Tetragonal V3Pt4 from first principles

This crystal was modelled from Ta3Pt4 (I4/mmm) by replacing Ta by V.

VASP relaxed the cell in r2SCAN, with PBE PAW potentials (V_sv, Pt), a 500 eV cutoff, Gaussian smearing of 0.1 eV. A copy was also relaxed with PBEsol (VASP) and the machine-learned potential PET-OMAD-S.

Computing times, on virtual CPUs of a shared Intel Xeon server
Method | k-points | One run
r2SCAN (VASP) | 11×11×11 | 5.1 min on 2 CPUs
PBEsol (VASP) | 11×11×11 | 2.6 min on 2 CPUs
MGGAC (VASP) | 11×11×11 | 5.3 min on 2 CPUs
PET-OMAD-S | n/a | under 1 s on 1 CPU
One run is the wall time to compute the 7-atom cell from scratch, at fixed geometry with those k-points, plus any analysis of its bands, orbitals and charges, which differs between methods.

A machine-learned potential finds that this structure, once disturbed, distorts and gains at least 19 meV per atom. The density of states is a broadened average over interpolated bands, and can be 20% or more from the value at the Fermi level itself.

Formation energy (eV/atom): r2SCAN gives −0.470, PBEsol gives −0.413, PET-OMAD-S gives −0.430
Volume per atom (Å³): r2SCAN gives 14.63, PBEsol gives 14.34, PET-OMAD-S gives 14.29
Density of states at E_F (states/eV per atom): r2SCAN gives 0.88, PBEsol gives 1.03

It has no band gap in r2SCAN, and the states at the Fermi level are mainly V d and Pt d.

At 0 K, PET-OMAD-S finds it unstable against strain.

The crystal is tetragonal (I4/mmm). Its primitive cell in JSON:
{"lattice_angstrom": [[0.0, -3.2263, 0.0], [-3.2263, 0.0, 0.0], [1.6131, -1.6131, -9.8361]], "species": ["V", "V", "V", "Pt", "Pt", "Pt", "Pt"], "fractional": [[0.0, 0.0, 0.0], [0.29, 0.71, 0.42], [0.71, 0.29, 0.58], [0.1504, 0.8496, 0.6992], [0.8496, 0.1504, 0.3008], [0.4319, 0.5681, 0.1362], [0.5681, 0.4319, 0.8638]]}